Relaxed structures: La3LuO6

One point defect at a time was put into La3LuO6: O vacancy (site 2 of 2); La-on-Lu antisite (site 1 of 2). The perfect cell has 40 atoms. Its lattice was held, and the atoms relaxed.

La3LuO6 (R-3), relaxed in r2SCAN+D4:
{"group": "R-3", "cell": {"a": 10.083, "c": 11.639}, "sites": [["La", "18f", 0.0392, 0.2664, 0.7074], ["Lu", "3a", 0, 0, 0], ["Lu", "3b", 0, 0, 0.5], ["O", "18f", 0.0272, 0.1839, 0.3808], ["O", "18f", 0.0304, 0.2087, 0.9054]]}

A neutral O vacancy (site 2 of 2) in La3LuO6 (R-3), 40-atom cell, relaxed in HSE06:
39
Lattice="5.0397 -2.9097 7.7909 -5.0397 -2.9097 7.7909 0 -5.8193 -7.7909" pbc="T T T"
Lu 0.002 -5.816 -7.785
O 1.695 -6.024 -3.366
O -1.076 -7.163 -3.346
Lu 0.016 -5.837 -1.914
O 0.666 -7.434 -0.544
O -1.696 -5.617 -0.506
O 1.084 -4.492 -0.496
La -1.531 -7.822 0.485
La 2.513 -6.162 0.515
La -0.945 -3.502 0.455
O 3.069 -8.472 1.115
O -3.809 -7.165 1.099
O 0.741 -1.84 1.083
O -1.194 -7.395 2.791
O 1.991 -6.097 2.827
O -0.746 -3.976 2.785
La 2.49 -8.411 3.393
La -3.451 -6.711 3.373
La 0.919 -2.29 3.39
Lu 0.011 -5.808 3.892
La -0.971 -9.315 4.39
La 3.482 -4.82 4.397
La -2.555 -3.247 4.387
O 0.723 -7.663 4.99
O -1.949 -5.544 4.987
O 1.209 -4.235 4.991
O -0.742 -9.804 6.694
O 3.811 -4.437 6.673
O -3.077 -3.189 6.689
La 0.968 -8.144 7.291
La -2.491 -5.497 7.294
La 1.533 -3.838 7.309
O -1.049 -7.192 8.321
O 1.72 -6.063 8.333
O -0.653 -4.233 8.321
Lu -0.002 -5.829 9.73
O -1.736 -5.57 11.118
O 0.639 -7.429 11.151
O 1.042 -4.477 11.168

A neutral O vacancy (site 2 of 2) in La3LuO6 (R-3), 40-atom cell, relaxed in PBEsol:
39
Lattice="5.0125 -2.894 7.7263 -5.0125 -2.894 7.7263 0 -5.788 -7.7263" pbc="T T T"
Lu 0.003 -5.786 -7.72
O -1.074 -7.118 -3.316
O 1.682 -5.985 -3.34
Lu 0.018 -5.81 -1.895
O 0.664 -7.393 -0.548
O -1.687 -5.585 -0.51
O 1.078 -4.468 -0.5
La -0.938 -3.484 0.446
La -1.524 -7.781 0.477
La 2.503 -6.133 0.508
O 3.054 -8.428 1.103
O -3.789 -7.126 1.087
O 0.739 -1.831 1.068
O -1.192 -7.352 2.774
O 1.988 -6.063 2.813
O -0.74 -3.954 2.768
La -3.429 -6.675 3.348
La 2.471 -8.367 3.371
La 0.911 -2.277 3.367
Lu 0.013 -5.776 3.86
La -0.966 -9.264 4.348
La -2.54 -3.233 4.345
La 3.462 -4.789 4.356
O 0.719 -7.622 4.943
O -1.937 -5.515 4.941
O 1.203 -4.211 4.945
O -0.739 -9.751 6.644
O 3.794 -4.417 6.621
O -3.059 -3.17 6.639
La 0.962 -8.101 7.237
La -2.479 -5.466 7.239
La 1.528 -3.821 7.256
O -1.044 -7.154 8.255
O 1.712 -6.031 8.271
O -0.649 -4.21 8.256
Lu -0.002 -5.799 9.649
O -1.73 -5.541 11.021
O 0.634 -7.39 11.058
O 1.034 -4.453 11.076

A neutral O vacancy (site 2 of 2) in La3LuO6 (R-3), 40-atom cell, relaxed in r2SCAN:
39
Lattice="5.0513 -2.9164 7.7779 -5.0513 -2.9164 7.7779 0 -5.8327 -7.7779" pbc="T T T"
Lu 0.002 -5.831 -7.773
O -1.079 -7.175 -3.328
O 1.696 -6.035 -3.35
Lu 0.017 -5.853 -1.91
O 0.668 -7.45 -0.558
O -1.698 -5.63 -0.518
O 1.085 -4.503 -0.508
La -0.946 -3.509 0.449
La -1.537 -7.841 0.478
La 2.52 -6.179 0.508
O 3.09 -8.495 1.114
O -3.827 -7.19 1.098
O 0.742 -1.834 1.082
O -1.191 -7.403 2.787
O 1.985 -6.105 2.821
O -0.745 -3.996 2.782
La 2.495 -8.428 3.395
La -3.459 -6.727 3.373
La 0.92 -2.297 3.392
Lu 0.011 -5.821 3.886
La -0.972 -9.334 4.376
La 3.489 -4.831 4.381
La -2.56 -3.256 4.373
O 0.723 -7.668 4.984
O -1.944 -5.562 4.981
O 1.203 -4.253 4.984
O -0.741 -9.837 6.682
O 3.83 -4.442 6.661
O -3.094 -3.193 6.677
La 0.969 -8.165 7.287
La -2.497 -5.508 7.29
La 1.541 -3.849 7.304
O -1.05 -7.209 8.319
O 1.724 -6.077 8.333
O -0.653 -4.243 8.319
Lu -0.001 -5.842 9.714
O 0.639 -7.443 11.123
O -1.741 -5.583 11.086
O 1.044 -4.487 11.14

A neutral O vacancy (site 2 of 2) in La3LuO6 (R-3), 40-atom cell, relaxed in r2SCAN+D4:
39
Lattice="5.0415 -2.9107 7.7594 -5.0415 -2.9107 7.7594 0 -5.8214 -7.7594" pbc="T T T"
Lu 0.002 -5.82 -7.755
O -1.078 -7.161 -3.32
O 1.693 -6.023 -3.343
Lu 0.016 -5.839 -1.907
O 0.667 -7.435 -0.558
O -1.696 -5.617 -0.518
O 1.083 -4.493 -0.508
La -0.945 -3.502 0.448
La -1.534 -7.825 0.476
La 2.515 -6.168 0.505
O 3.084 -8.481 1.112
O -3.822 -7.175 1.096
O 0.743 -1.829 1.081
O -1.186 -7.39 2.778
O 1.982 -6.091 2.814
O -0.745 -3.989 2.775
La 2.491 -8.411 3.388
La -3.453 -6.714 3.365
La 0.919 -2.293 3.386
Lu 0.011 -5.81 3.877
La -0.97 -9.316 4.364
La 3.482 -4.824 4.37
La -2.554 -3.25 4.362
O 0.724 -7.652 4.973
O -1.94 -5.554 4.97
O 1.199 -4.244 4.973
O 3.825 -4.437 6.645
O -0.742 -9.82 6.665
O -3.088 -3.184 6.661
La 0.967 -8.149 7.271
La -2.493 -5.497 7.274
La 1.538 -3.841 7.288
O -1.049 -7.195 8.3
O 1.721 -6.065 8.314
O -0.652 -4.234 8.3
Lu -0.001 -5.831 9.692
O 0.637 -7.43 11.097
O -1.738 -5.572 11.06
O 1.042 -4.478 11.114

A neutral La-on-Lu antisite (site 1 of 2) in La3LuO6 (R-3), 40-atom cell, relaxed in HSE06:
{"group": "R-3", "cell": {"a": 10.079, "c": 23.373}, "sites": [["La", "3a", 0, 0, 0], ["La", "18f", 0.036, 0.2592, 0.6462], ["La", "18f", 0.0391, 0.2703, 0.1464], ["Lu", "3b", 0, 0, 0.5], ["Lu", "6c", 0, 0, 0.2474], ["O", "18f", 0.0265, 0.1825, 0.8129], ["O", "18f", 0.0285, 0.184, 0.3075], ["O", "18f", 0.0289, 0.2072, 0.5474], ["O", "18f", 0.0321, 0.2261, 0.0473]]}

A neutral La-on-Lu antisite (site 1 of 2) in La3LuO6 (R-3), 40-atom cell, relaxed in PBEsol:
{"group": "R-3", "cell": {"a": 10.025, "c": 23.179}, "sites": [["La", "3a", 0, 0, 0], ["La", "18f", 0.0362, 0.2589, 0.6465], ["La", "18f", 0.0394, 0.2707, 0.1467], ["Lu", "3b", 0, 0, 0.5], ["Lu", "6c", 0, 0, 0.2471], ["O", "18f", 0.0265, 0.1826, 0.8131], ["O", "18f", 0.0284, 0.1843, 0.3069], ["O", "18f", 0.0291, 0.207, 0.5473], ["O", "18f", 0.0323, 0.2267, 0.047]]}

A neutral La-on-Lu antisite (site 1 of 2) in La3LuO6 (R-3), 40-atom cell, relaxed in r2SCAN:
{"group": "R-3", "cell": {"a": 10.103, "c": 23.334}, "sites": [["La", "3a", 0, 0, 0], ["La", "18f", 0.036, 0.2587, 0.6465], ["La", "18f", 0.0393, 0.2709, 0.1468], ["Lu", "3b", 0, 0, 0.5], ["Lu", "6c", 0, 0, 0.2471], ["O", "18f", 0.0264, 0.1823, 0.8128], ["O", "18f", 0.0284, 0.2056, 0.5475], ["O", "18f", 0.0285, 0.1841, 0.3065], ["O", "18f", 0.0319, 0.2264, 0.0473]]}

A neutral La-on-Lu antisite (site 1 of 2) in La3LuO6 (R-3), 40-atom cell, relaxed in r2SCAN+D4:
{"group": "R-3", "cell": {"a": 10.083, "c": 23.278}, "sites": [["La", "3a", 0, 0, 0], ["La", "18f", 0.036, 0.2587, 0.6466], ["La", "18f", 0.0393, 0.271, 0.1468], ["Lu", "3b", 0, 0, 0.5], ["Lu", "6c", 0, 0, 0.247], ["O", "18f", 0.0264, 0.1823, 0.8129], ["O", "18f", 0.0281, 0.2054, 0.5475], ["O", "18f", 0.0285, 0.1842, 0.3064], ["O", "18f", 0.0318, 0.2263, 0.0474]]}
